Relaxed structures: Ni2GeSi

A uniaxial stress strained Ni2GeSi along [100]. Positive strain is tensile. Indices refer to the conventional cell of the ordered crystal (Pmm2). On the tetragonal axes of the simpler crystal in which Si and Ge aren't told apart, [100] is of the type <100>. The atoms and the rest of the lattice relaxed, so that the only stress is the imposed one.

Ni2GeSi (Pmm2), relaxed in PBEsol (VASP):
{"group": "Pmm2", "cell": {"a": 3.072, "b": 3.309, "c": 14.245}, "sites": [["Ge", "1a", 0, 0, 0.0559], ["Ge", "1a", 0, 0, 0.7223], ["Ge", "1d", 0.5, 0.5, 0.6087], ["Ni", "1a", 0, 0, 0.2223], ["Ni", "1a", 0, 0, 0.545], ["Ni", "1a", 0, 0, 0.8892], ["Ni", "1d", 0.5, 0.5, 0.1182], ["Ni", "1d", 0.5, 0.5, 0.4414], ["Ni", "1d", 0.5, 0.5, 0.786], ["Si", "1a", 0, 0, 0.384], ["Si", "1d", 0.5, 0.5, 0.2799], ["Si", "1d", 0.5, 0.5, 0.9471]]}

Ni2GeSi (Pmm2), -1.5% uniaxial strain along [100], relaxed in PBEsol (VASP):
{"group": "Pmm2", "cell": {"a": 3.026, "b": 3.337, "c": 14.284}, "sites": [["Ge", "1a", 0, 0, 0.056], ["Ge", "1a", 0, 0, 0.7224], ["Ge", "1d", 0.5, 0.5, 0.6085], ["Ni", "1a", 0, 0, 0.2224], ["Ni", "1a", 0, 0, 0.5448], ["Ni", "1a", 0, 0, 0.8894], ["Ni", "1d", 0.5, 0.5, 0.1183], ["Ni", "1d", 0.5, 0.5, 0.4412], ["Ni", "1d", 0.5, 0.5, 0.7861], ["Si", "1a", 0, 0, 0.384], ["Si", "1d", 0.5, 0.5, 0.2798], ["Si", "1d", 0.5, 0.5, 0.9471]]}

Ni2GeSi (Pmm2), +1.5% uniaxial strain along [100], relaxed in PBEsol (VASP):
{"group": "Pmm2", "cell": {"a": 3.118, "b": 3.273, "c": 14.219}, "sites": [["Ge", "1a", 0, 0, 0.0558], ["Ge", "1a", 0, 0, 0.7222], ["Ge", "1d", 0.5, 0.5, 0.6089], ["Ni", "1a", 0, 0, 0.2222], ["Ni", "1a", 0, 0, 0.545], ["Ni", "1a", 0, 0, 0.8889], ["Ni", "1d", 0.5, 0.5, 0.1182], ["Ni", "1d", 0.5, 0.5, 0.4417], ["Ni", "1d", 0.5, 0.5, 0.7861], ["Si", "1a", 0, 0, 0.3839], ["Si", "1d", 0.5, 0.5, 0.28], ["Si", "1d", 0.5, 0.5, 0.9473]]}

Ni2GeSi (Pmm2), +3% uniaxial strain along [100], relaxed in PBEsol (VASP):
{"group": "Pmm2", "cell": {"a": 3.164, "b": 3.229, "c": 14.209}, "sites": [["Ge", "1a", 0, 0, 0.0555], ["Ge", "1a", 0, 0, 0.7219], ["Ge", "1d", 0.5, 0.5, 0.6091], ["Ni", "1a", 0, 0, 0.2221], ["Ni", "1a", 0, 0, 0.5449], ["Ni", "1a", 0, 0, 0.8887], ["Ni", "1d", 0.5, 0.5, 0.1183], ["Ni", "1d", 0.5, 0.5, 0.4418], ["Ni", "1d", 0.5, 0.5, 0.7862], ["Si", "1a", 0, 0, 0.3838], ["Si", "1d", 0.5, 0.5, 0.2802], ["Si", "1d", 0.5, 0.5, 0.9474]]}

Ni2GeSi (Pmm2), +3% uniaxial strain along [100], other dimensions held, relaxed in PBEsol (VASP):
{"group": "Pmm2", "cell": {"a": 3.164, "b": 3.309, "c": 14.245}, "sites": [["Ge", "1a", 0, 0, 0.056], ["Ge", "1a", 0, 0, 0.7224], ["Ge", "1d", 0.5, 0.5, 0.6087], ["Ni", "1a", 0, 0, 0.2224], ["Ni", "1a", 0, 0, 0.5453], ["Ni", "1a", 0, 0, 0.8891], ["Ni", "1d", 0.5, 0.5, 0.1179], ["Ni", "1d", 0.5, 0.5, 0.4415], ["Ni", "1d", 0.5, 0.5, 0.7858], ["Si", "1a", 0, 0, 0.3842], ["Si", "1d", 0.5, 0.5, 0.2798], ["Si", "1d", 0.5, 0.5, 0.947]]}
